Relaxed structures: FeSi

Biaxial strain was applied to FeSi in the (001) plane. Positive strain is tensile. The atoms and the rest of the lattice relaxed, so that the only stress is the imposed one.

FeSi (P213), +1% biaxial strain in the (001) plane, relaxed in r2SCAN (VASP):
{"group": "P2_12_12_1", "cell": {"a": 4.377, "b": 4.449, "c": 4.449}, "sites": [["Fe", "4a", 0.1131, 0.1134, 0.1145], ["Si", "4a", 0.0918, 0.5902, 0.9094]]}

FeSi (P213), +1% biaxial strain in the (001) plane, relaxed in PBEsol (VASP):
{"group": "P2_12_12_1", "cell": {"a": 4.376, "b": 4.45, "c": 4.45}, "sites": [["Fe", "4a", 0.1127, 0.1132, 0.1141], ["Si", "4a", 0.0916, 0.5904, 0.9096]]}

FeSi (P213), +1% biaxial strain in the (001) plane, relaxed in HSE06 (VASP):
{"group": "P2_12_12_1", "cell": {"a": 4.357, "b": 4.426, "c": 4.426}, "sites": [["Fe", "4a", 0.1137, 0.114, 0.1151], ["Si", "4a", 0.0917, 0.5901, 0.909]]}

FeSi (P213), +2% biaxial strain in the (001) plane, relaxed in r2SCAN (VASP):
{"group": "P2_12_12_1", "cell": {"a": 4.351, "b": 4.493, "c": 4.493}, "sites": [["Fe", "4a", 0.1132, 0.1138, 0.116], ["Si", "4a", 0.0924, 0.5893, 0.9099]]}

FeSi (P213), +2% biaxial strain in the (001) plane, relaxed in PBEsol (VASP):
{"group": "P2_12_12_1", "cell": {"a": 4.347, "b": 4.494, "c": 4.494}, "sites": [["Fe", "4a", 0.1128, 0.1139, 0.1155], ["Si", "4a", 0.0922, 0.5897, 0.9102]]}

FeSi (P213), +2% biaxial strain in the (001) plane, relaxed in HSE06 (VASP):
{"group": "P2_12_12_1", "cell": {"a": 4.332, "b": 4.47, "c": 4.47}, "sites": [["Fe", "4a", 0.1138, 0.1143, 0.1166], ["Si", "4a", 0.0923, 0.589, 0.9092]]}

FeSi (P213), +3% biaxial strain in the (001) plane, relaxed in r2SCAN (VASP):
{"group": "P2_12_12_1", "cell": {"a": 4.327, "b": 4.537, "c": 4.537}, "sites": [["Fe", "4a", 0.1134, 0.1144, 0.1177], ["Si", "4a", 0.093, 0.5883, 0.9104]]}

FeSi (P213), +3% biaxial strain in the (001) plane, relaxed in PBEsol (VASP):
{"group": "P2_12_12_1", "cell": {"a": 4.32, "b": 4.538, "c": 4.538}, "sites": [["Fe", "4a", 0.1128, 0.1146, 0.1171], ["Si", "4a", 0.0927, 0.589, 0.9108]]}

FeSi (P213), +3% biaxial strain in the (001) plane, relaxed in HSE06 (VASP):
{"group": "P2_12_12_1", "cell": {"a": 4.309, "b": 4.514, "c": 4.514}, "sites": [["Fe", "4a", 0.1138, 0.1148, 0.1181], ["Si", "4a", 0.0928, 0.5879, 0.9093]]}

FeSi (P213), +3% biaxial strain in the (001) plane, other dimensions held, relaxed in r2SCAN (VASP):
{"group": "P2_12_12_1", "cell": {"a": 4.405, "b": 4.537, "c": 4.537}, "sites": [["Fe", "4a", 0.1148, 0.1153, 0.1176], ["Si", "4a", 0.0919, 0.5882, 0.9105]]}

FeSi (P213), +3% biaxial strain in the (001) plane, other dimensions held, relaxed in PBEsol (VASP):
{"group": "P2_12_12_1", "cell": {"a": 4.406, "b": 4.538, "c": 4.538}, "sites": [["Fe", "4a", 0.1146, 0.1154, 0.1172], ["Si", "4a", 0.0917, 0.5885, 0.9108]]}

FeSi (P213), +3% biaxial strain in the (001) plane, other dimensions held, relaxed in HSE06 (VASP):
{"group": "P2_12_12_1", "cell": {"a": 4.382, "b": 4.514, "c": 4.514}, "sites": [["Fe", "4a", 0.115, 0.1155, 0.1178], ["Si", "4a", 0.0919, 0.5881, 0.9096]]}
